Relaxed structures: Pt3AuPd2Cu6

Biaxial strain was applied to Pt3AuPd2Cu6 in the (100) plane. Positive strain is tensile. Indices refer to the conventional cell of the ordered crystal (I4mm). On the tetragonal axes of the simpler crystal in which Au and Pt aren't told apart, (100) is of the type {110}. The atoms and the rest of the lattice relaxed, so that the only stress is the imposed one.

Pt3AuPd2Cu6 (I4mm), -1.5% biaxial strain in the (100) plane, relaxed in r2SCAN (VASP):
{"group": "Imm2", "cell": {"a": 3.907, "b": 4.037, "c": 20.419}, "sites": [["Au", "2a", 0, 0, 0.8341], ["Cu", "2b", 0, 0.5, 0.0826], ["Cu", "2b", 0, 0.5, 0.2485], ["Cu", "2b", 0, 0.5, 0.4188], ["Cu", "2b", 0, 0.5, 0.5826], ["Cu", "2b", 0, 0.5, 0.7486], ["Cu", "2b", 0, 0.5, 0.9187], ["Pd", "2a", 0, 0, 0.0007], ["Pd", "2a", 0, 0, 0.5004], ["Pt", "2a", 0, 0, 0.1654], ["Pt", "2a", 0, 0, 0.3344], ["Pt", "2a", 0, 0, 0.665]]}

Pt3AuPd2Cu6 (I4mm), -1.5% biaxial strain in the (100) plane, relaxed in PBEsol (VASP):
{"group": "Imm2", "cell": {"a": 3.86, "b": 3.99, "c": 20.515}, "sites": [["Au", "2a", 0, 0, 0.8341], ["Cu", "2b", 0, 0.5, 0.0825], ["Cu", "2b", 0, 0.5, 0.2486], ["Cu", "2b", 0, 0.5, 0.4189], ["Cu", "2b", 0, 0.5, 0.5825], ["Cu", "2b", 0, 0.5, 0.7487], ["Cu", "2b", 0, 0.5, 0.9188], ["Pd", "2a", 0, 0, 0.0007], ["Pd", "2a", 0, 0, 0.5004], ["Pt", "2a", 0, 0, 0.1655], ["Pt", "2a", 0, 0, 0.3343], ["Pt", "2a", 0, 0, 0.665]]}

Pt3AuPd2Cu6 (I4mm), +1.5% biaxial strain in the (100) plane, relaxed in r2SCAN (VASP):
{"group": "Imm2", "cell": {"a": 3.893, "b": 4.026, "c": 21.041}, "sites": [["Au", "2a", 0, 0, 0.1661], ["Cu", "2b", 0, 0.5, 0.0814], ["Cu", "2b", 0, 0.5, 0.2516], ["Cu", "2b", 0, 0.5, 0.417], ["Cu", "2b", 0, 0.5, 0.5812], ["Cu", "2b", 0, 0.5, 0.7517], ["Cu", "2b", 0, 0.5, 0.917], ["Pd", "2a", 0, 0, 0.4995], ["Pd", "2a", 0, 0, 0.9992], ["Pt", "2a", 0, 0, 0.3349], ["Pt", "2a", 0, 0, 0.6658], ["Pt", "2a", 0, 0, 0.8345]]}

Pt3AuPd2Cu6 (I4mm), +1.5% biaxial strain in the (100) plane, relaxed in PBEsol (VASP):
{"group": "Imm2", "cell": {"a": 3.845, "b": 3.977, "c": 21.14}, "sites": [["Au", "2a", 0, 0, 0.1661], ["Cu", "2b", 0, 0.5, 0.0814], ["Cu", "2b", 0, 0.5, 0.2515], ["Cu", "2b", 0, 0.5, 0.4171], ["Cu", "2b", 0, 0.5, 0.5813], ["Cu", "2b", 0, 0.5, 0.7516], ["Cu", "2b", 0, 0.5, 0.9171], ["Pd", "2a", 0, 0, 0.4995], ["Pd", "2a", 0, 0, 0.9993], ["Pt", "2a", 0, 0, 0.3348], ["Pt", "2a", 0, 0, 0.6659], ["Pt", "2a", 0, 0, 0.8344]]}

Pt3AuPd2Cu6 (I4mm), +3% biaxial strain in the (100) plane, relaxed in r2SCAN (VASP):
{"group": "Imm2", "cell": {"a": 3.817, "b": 4.086, "c": 21.351}, "sites": [["Au", "2a", 0, 0, 0.1662], ["Cu", "2b", 0, 0.5, 0.0816], ["Cu", "2b", 0, 0.5, 0.2515], ["Cu", "2b", 0, 0.5, 0.4169], ["Cu", "2b", 0, 0.5, 0.5814], ["Cu", "2b", 0, 0.5, 0.7518], ["Cu", "2b", 0, 0.5, 0.9169], ["Pd", "2a", 0, 0, 0.4995], ["Pd", "2a", 0, 0, 0.9992], ["Pt", "2a", 0, 0, 0.3348], ["Pt", "2a", 0, 0, 0.6659], ["Pt", "2a", 0, 0, 0.8344]]}

Pt3AuPd2Cu6 (I4mm), +3% biaxial strain in the (100) plane, relaxed in PBEsol (VASP):
{"group": "Imm2", "cell": {"a": 3.768, "b": 4.036, "c": 21.453}, "sites": [["Au", "2a", 0, 0, 0.1662], ["Cu", "2b", 0, 0.5, 0.0815], ["Cu", "2b", 0, 0.5, 0.2515], ["Cu", "2b", 0, 0.5, 0.417], ["Cu", "2b", 0, 0.5, 0.5813], ["Cu", "2b", 0, 0.5, 0.7517], ["Cu", "2b", 0, 0.5, 0.9171], ["Pd", "2a", 0, 0, 0.4995], ["Pd", "2a", 0, 0, 0.9993], ["Pt", "2a", 0, 0, 0.3348], ["Pt", "2a", 0, 0, 0.666], ["Pt", "2a", 0, 0, 0.8343]]}

Pt3AuPd2Cu6 (I4mm), +3% biaxial strain in the (100) plane, other dimensions held, relaxed in r2SCAN (VASP):
{"group": "Imm2", "cell": {"a": 3.967, "b": 4.086, "c": 21.351}, "sites": [["Au", "2a", 0, 0, 0.1663], ["Cu", "2b", 0, 0.5, 0.0817], ["Cu", "2b", 0, 0.5, 0.2518], ["Cu", "2b", 0, 0.5, 0.4165], ["Cu", "2b", 0, 0.5, 0.5816], ["Cu", "2b", 0, 0.5, 0.752], ["Cu", "2b", 0, 0.5, 0.9165], ["Pd", "2a", 0, 0, 0.4994], ["Pd", "2a", 0, 0, 0.9991], ["Pt", "2a", 0, 0, 0.3348], ["Pt", "2a", 0, 0, 0.6659], ["Pt", "2a", 0, 0, 0.8344]]}

Pt3AuPd2Cu6 (I4mm), +3% biaxial strain in the (100) plane, other dimensions held, relaxed in PBEsol (VASP):
{"group": "Imm2", "cell": {"a": 3.918, "b": 4.036, "c": 21.453}, "sites": [["Au", "2a", 0, 0, 0.1663], ["Cu", "2b", 0, 0.5, 0.0816], ["Cu", "2b", 0, 0.5, 0.2518], ["Cu", "2b", 0, 0.5, 0.4166], ["Cu", "2b", 0, 0.5, 0.5815], ["Cu", "2b", 0, 0.5, 0.7519], ["Cu", "2b", 0, 0.5, 0.9166], ["Pd", "2a", 0, 0, 0.4994], ["Pd", "2a", 0, 0, 0.9992], ["Pt", "2a", 0, 0, 0.3347], ["Pt", "2a", 0, 0, 0.666], ["Pt", "2a", 0, 0, 0.8344]]}
